Relaxed structures: Rb2CaZn2Se4

In Rb2CaZn2Se4, a fraction x of the Se atoms was replaced by S. Every composition used one cell of 9 atoms with 4 of these sites, and the atoms and the lattice relaxed.

Rb2CaZn2Se4 (C2/m), relaxed in HSE06 (our DFT code):
{"group": "C2/m", "cell": {"a": 16.018, "b": 4.177, "c": 8.15, "beta": 109.23}, "sites": [["Ca", "2a", 0, 0, 0], ["Rb", "4i", 0.1257, 0, 0.5448], ["Se", "4i", 0.0245, 0.5, 0.7682], ["Se", "4i", 0.2061, 0, 0.1652], ["Zn", "4i", 0.1716, 0.5, 0.9752]]}

Rb2CaZn2Se4 (C2/m), relaxed in PBEsol (our DFT code):
{"group": "C2/m", "cell": {"a": 15.701, "b": 4.115, "c": 8.016, "beta": 109.11}, "sites": [["Ca", "2a", 0, 0, 0], ["Rb", "4i", 0.1267, 0, 0.5471], ["Se", "4i", 0.0227, 0.5, 0.7638], ["Se", "4i", 0.2057, 0, 0.1675], ["Zn", "4i", 0.1709, 0.5, 0.9747]]}

Rb2CaZn2Se4 (C2/m), relaxed in r2SCAN+D4 (our DFT code):
{"group": "C2/m", "cell": {"a": 15.824, "b": 4.143, "c": 8.076, "beta": 109.21}, "sites": [["Ca", "2a", 0, 0, 0], ["Rb", "4i", 0.1268, 0, 0.5445], ["Se", "4i", 0.0237, 0.5, 0.7656], ["Se", "4i", 0.206, 0, 0.1666], ["Zn", "4i", 0.1711, 0.5, 0.9747]]}

Rb2CaZn2Se4 (C2/m), relaxed in LDA (CP2K):
{"group": "C2/m", "cell": {"a": 15.476, "b": 4.071, "c": 7.89, "beta": 109.0}, "sites": [["Ca", "2a", 0, 0, 0], ["Rb", "4i", 0.1275, 0, 0.5471], ["Se", "4i", 0.0219, 0.5, 0.7611], ["Se", "4i", 0.2056, 0, 0.1706], ["Zn", "4i", 0.1709, 0.5, 0.9756]]}

Rb2CaZn2Se3S (Cm), relaxed in PBEsol (our DFT code):
{"group": "Cm", "cell": {"a": 15.496, "b": 4.079, "c": 7.997, "beta": 109.4}, "sites": [["Ca", "2a", 0.4967, 0.5, 0.9956], ["Rb", "2a", 0.1315, 0, 0.5509], ["Rb", "2a", 0.3728, 0.5, 0.4518], ["S", "2a", 0.2941, 0.5, 0.846], ["Se", "2a", 0.0218, 0.5, 0.759], ["Se", "2a", 0.2048, 0, 0.167], ["Se", "2a", 0.4782, 0, 0.2354], ["Zn", "2a", 0.172, 0.5, 0.9725], ["Zn", "2a", 0.328, 0, 0.0219]]}

Rb2CaZn2Se3S (Cm), relaxed in r2SCAN (our DFT code):
{"group": "Cm", "cell": {"a": 15.698, "b": 4.124, "c": 8.099, "beta": 109.54}, "sites": [["Ca", "2a", 0.497, 0.5, 0.9961], ["Rb", "2a", 0.1311, 0, 0.5488], ["Rb", "2a", 0.3729, 0.5, 0.4539], ["S", "2a", 0.2939, 0.5, 0.848], ["Se", "2a", 0.0229, 0.5, 0.7622], ["Se", "2a", 0.2051, 0, 0.1643], ["Se", "2a", 0.4768, 0, 0.2326], ["Zn", "2a", 0.1724, 0.5, 0.9719], ["Zn", "2a", 0.3278, 0, 0.0222]]}

Rb2CaZn2Se3S (Cm), relaxed in r2SCAN+D4 (our DFT code):
{"group": "Cm", "cell": {"a": 15.612, "b": 4.107, "c": 8.051, "beta": 109.4}, "sites": [["Ca", "2a", 0.4972, 0.5, 0.9963], ["Rb", "2a", 0.1315, 0, 0.5483], ["Rb", "2a", 0.3722, 0.5, 0.4551], ["S", "2a", 0.2941, 0.5, 0.8461], ["Se", "2a", 0.0228, 0.5, 0.7611], ["Se", "2a", 0.205, 0, 0.1656], ["Se", "2a", 0.4769, 0, 0.234], ["Zn", "2a", 0.1724, 0.5, 0.972], ["Zn", "2a", 0.3279, 0, 0.0215]]}

Rb2CaZn2Se3S (Cm), relaxed in LDA (CP2K):
{"group": "Cm", "cell": {"a": 15.276, "b": 4.033, "c": 7.855, "beta": 109.07}, "sites": [["Ca", "2a", 0.0024, 0, 0.003], ["Rb", "2a", 0.1288, 0, 0.5457], ["Rb", "2a", 0.3679, 0.5, 0.4497], ["S", "2a", 0.2057, 0, 0.1585], ["Se", "2a", 0.0219, 0.5, 0.7615], ["Se", "2a", 0.2953, 0.5, 0.8303], ["Se", "2a", 0.4786, 0, 0.243], ["Zn", "2a", 0.1719, 0.5, 0.9809], ["Zn", "2a", 0.3275, 0, 0.0273]]}

Rb2CaZn2Se2S2 (Cm), relaxed in PBEsol (our DFT code):
{"group": "Cm", "cell": {"a": 15.449, "b": 4.037, "c": 7.891, "beta": 109.29}, "sites": [["Ca", "2a", 0.4969, 0.5, 0.0043], ["Rb", "2a", 0.1288, 0, 0.5447], ["Rb", "2a", 0.3759, 0.5, 0.4491], ["S", "2a", 0.2944, 0.5, 0.8451], ["S", "2a", 0.4739, 0, 0.2264], ["Se", "2a", 0.0217, 0.5, 0.7604], ["Se", "2a", 0.2059, 0, 0.1726], ["Zn", "2a", 0.1725, 0.5, 0.9734], ["Zn", "2a", 0.33, 0, 0.024]]}

Rb2CaZn2Se2S2 (Cm), relaxed in r2SCAN (our DFT code):
{"group": "Cm", "cell": {"a": 15.638, "b": 4.081, "c": 7.99, "beta": 109.41}, "sites": [["Ca", "2a", 0.497, 0.5, 0.0041], ["Rb", "2a", 0.1286, 0, 0.5428], ["Rb", "2a", 0.376, 0.5, 0.4511], ["S", "2a", 0.2943, 0.5, 0.8474], ["S", "2a", 0.4728, 0, 0.2237], ["Se", "2a", 0.0228, 0.5, 0.7632], ["Se", "2a", 0.206, 0, 0.1701], ["Zn", "2a", 0.1727, 0.5, 0.9731], ["Zn", "2a", 0.3298, 0, 0.0245]]}

Rb2CaZn2Se2S2 (Cm), relaxed in r2SCAN+D4 (our DFT code):
{"group": "Cm", "cell": {"a": 15.554, "b": 4.064, "c": 7.946, "beta": 109.31}, "sites": [["Ca", "2a", 0.0028, 0, 0.9955], ["Rb", "2a", 0.1246, 0, 0.5478], ["Rb", "2a", 0.3712, 0.5, 0.4576], ["S", "2a", 0.027, 0.5, 0.7749], ["S", "2a", 0.2056, 0, 0.1545], ["Se", "2a", 0.294, 0.5, 0.8288], ["Se", "2a", 0.4774, 0, 0.2377], ["Zn", "2a", 0.17, 0.5, 0.9761], ["Zn", "2a", 0.3273, 0, 0.027]]}

Rb2CaZn2Se2S2 (Cm), relaxed in LDA (CP2K):
{"group": "Cm", "cell": {"a": 15.221, "b": 3.992, "c": 7.759, "beta": 109.1}, "sites": [["Ca", "2a", 0.002, 0, 0.9947], ["Rb", "2a", 0.1256, 0, 0.549], ["Rb", "2a", 0.3712, 0.5, 0.4558], ["S", "2a", 0.0258, 0.5, 0.7699], ["S", "2a", 0.2054, 0, 0.159], ["Se", "2a", 0.2941, 0.5, 0.8251], ["Se", "2a", 0.4792, 0, 0.2415], ["Zn", "2a", 0.1695, 0.5, 0.9781], ["Zn", "2a", 0.3271, 0, 0.0268]]}

Rb2CaZn2SeS3 (Cm), relaxed in PBEsol (our DFT code):
{"group": "Cm", "cell": {"a": 15.368, "b": 3.991, "c": 7.764, "beta": 109.2}, "sites": [["Ca", "2a", 0.0025, 0, 0.0033], ["Rb", "2a", 0.1218, 0, 0.5414], ["Rb", "2a", 0.3746, 0.5, 0.4543], ["S", "2a", 0.0258, 0.5, 0.7737], ["S", "2a", 0.2066, 0, 0.162], ["S", "2a", 0.4747, 0, 0.2318], ["Se", "2a", 0.294, 0.5, 0.8259], ["Zn", "2a", 0.1703, 0.5, 0.9774], ["Zn", "2a", 0.3297, 0, 0.0301]]}

Rb2CaZn2SeS3 (Cm), relaxed in r2SCAN (our DFT code):
{"group": "Cm", "cell": {"a": 15.551, "b": 4.034, "c": 7.862, "beta": 109.29}, "sites": [["Ca", "2a", 0.0023, 0, 0.003], ["Rb", "2a", 0.1218, 0, 0.5396], ["Rb", "2a", 0.3748, 0.5, 0.4561], ["S", "2a", 0.027, 0.5, 0.7762], ["S", "2a", 0.2067, 0, 0.1598], ["S", "2a", 0.4736, 0, 0.229], ["Se", "2a", 0.2939, 0.5, 0.8286], ["Zn", "2a", 0.1704, 0.5, 0.9772], ["Zn", "2a", 0.3295, 0, 0.0304]]}

Rb2CaZn2SeS3 (Cm), relaxed in r2SCAN+D4 (our DFT code):
{"group": "Cm", "cell": {"a": 15.471, "b": 4.017, "c": 7.822, "beta": 109.25}, "sites": [["Ca", "2a", 0.0023, 0, 0.0029], ["Rb", "2a", 0.1221, 0, 0.5389], ["Rb", "2a", 0.3747, 0.5, 0.4564], ["S", "2a", 0.0267, 0.5, 0.775], ["S", "2a", 0.2066, 0, 0.1614], ["S", "2a", 0.4739, 0, 0.23], ["Se", "2a", 0.2939, 0.5, 0.8274], ["Zn", "2a", 0.1703, 0.5, 0.9776], ["Zn", "2a", 0.3295, 0, 0.0304]]}

Rb2CaZn2SeS3 (Cm), relaxed in LDA (CP2K):
{"group": "Cm", "cell": {"a": 15.145, "b": 3.947, "c": 7.646, "beta": 109.14}, "sites": [["Ca", "2a", 0.4981, 0.5, 0.9975], ["Rb", "2a", 0.1255, 0, 0.5456], ["Rb", "2a", 0.3773, 0.5, 0.4596], ["S", "2a", 0.0245, 0.5, 0.7658], ["S", "2a", 0.2934, 0.5, 0.8348], ["S", "2a", 0.4749, 0, 0.2295], ["Se", "2a", 0.2059, 0, 0.1764], ["Zn", "2a", 0.1704, 0.5, 0.9697], ["Zn", "2a", 0.3301, 0, 0.0211]]}

Rb2CaZn2S4 (C2/m), relaxed in r2SCAN+D4 (our DFT code):
{"group": "C2/m", "cell": {"a": 15.261, "b": 3.981, "c": 7.769, "beta": 109.26}, "sites": [["Ca", "2a", 0, 0, 0], ["Rb", "4i", 0.1268, 0, 0.5413], ["S", "4i", 0.0258, 0.5, 0.77], ["S", "4i", 0.2058, 0, 0.1607], ["Zn", "4i", 0.1713, 0.5, 0.9746]]}

Rb2CaZn2S4 (C2/m), relaxed in LDA (CP2K):
{"group": "C2/m", "cell": {"a": 14.944, "b": 3.909, "c": 7.588, "beta": 109.09}, "sites": [["Ca", "2a", 0, 0, 0], ["Rb", "4i", 0.1273, 0, 0.5426], ["S", "4i", 0.0247, 0.5, 0.7658], ["S", "4i", 0.2059, 0, 0.1647], ["Zn", "4i", 0.1712, 0.5, 0.976]]}
